Relaxed structures: LiCu2SbSe4

In LiCu2SbSe4, every Cu atom was replaced by Co or Zn. Each began in the structure of LiCu2SbSe4, and the atoms and the lattice relaxed within its symmetry.

LiCu2SbSe4 (I-42m), relaxed in PBEsol (GPAW):
{"group": "I-42m", "cell": {"a": 5.751, "c": 11.179}, "sites": [["Cu", "4d", 0, 0.5, 0.25], ["Li", "2a", 0, 0, 0], ["Sb", "2b", 0, 0, 0.5], ["Se", "8i", 0.2488, 0.2488, 0.8612]]}

LiCu2SbSe4 (I-42m), relaxed in SCAN+rVV10 (VASP):
{"group": "I-42m", "cell": {"a": 5.728, "c": 11.273}, "sites": [["Cu", "4d", 0, 0.5, 0.25], ["Li", "2a", 0, 0, 0], ["Sb", "2b", 0, 0, 0.5], ["Se", "8i", 0.2475, 0.2475, 0.8619]]}

LiCu2SbSe4 (I-42m), relaxed in r2SCANh (VASP):
{"group": "I-42m", "cell": {"a": 5.791, "c": 11.153}, "sites": [["Cu", "4d", 0, 0.5, 0.25], ["Li", "2a", 0, 0, 0], ["Sb", "2b", 0, 0, 0.5], ["Se", "8i", 0.2476, 0.2476, 0.3645]]}

LiCo2SbSe4 (I-42m), relaxed in PBEsol (GPAW):
{"group": "I-42m", "cell": {"a": 5.43, "c": 11.854}, "sites": [["Co", "4d", 0, 0.5, 0.25], ["Li", "2a", 0, 0, 0], ["Sb", "2b", 0, 0, 0.5], ["Se", "8i", 0.2353, 0.2353, 0.8495]]}

LiZn2SbSe4 (I-42m), unstable to distortion according to a learned potential, relaxed in PBEsol (GPAW):
{"group": "I-42m", "cell": {"a": 5.763, "c": 12.16}, "sites": [["Li", "2a", 0, 0, 0], ["Sb", "2b", 0, 0, 0.5], ["Se", "8i", 0.2299, 0.2299, 0.8624], ["Zn", "4d", 0, 0.5, 0.25]]}

LiZn2SbSe4 (I-42m), unstable to distortion according to a learned potential, relaxed in SCAN+rVV10 (VASP):
{"group": "I-42m", "cell": {"a": 5.781, "c": 12.108}, "sites": [["Li", "2a", 0, 0, 0], ["Sb", "2b", 0, 0, 0.5], ["Se", "8i", 0.2284, 0.2284, 0.8625], ["Zn", "4d", 0, 0.5, 0.25]]}

LiZn2SbSe4 (I-42m), unstable to distortion according to a learned potential, relaxed in r2SCANh (VASP):
{"group": "I-42m", "cell": {"a": 5.809, "c": 12.153}, "sites": [["Li", "2a", 0, 0, 0], ["Sb", "2b", 0, 0, 0.5], ["Se", "8i", 0.2309, 0.2309, 0.863], ["Zn", "4d", 0, 0.5, 0.25]]}
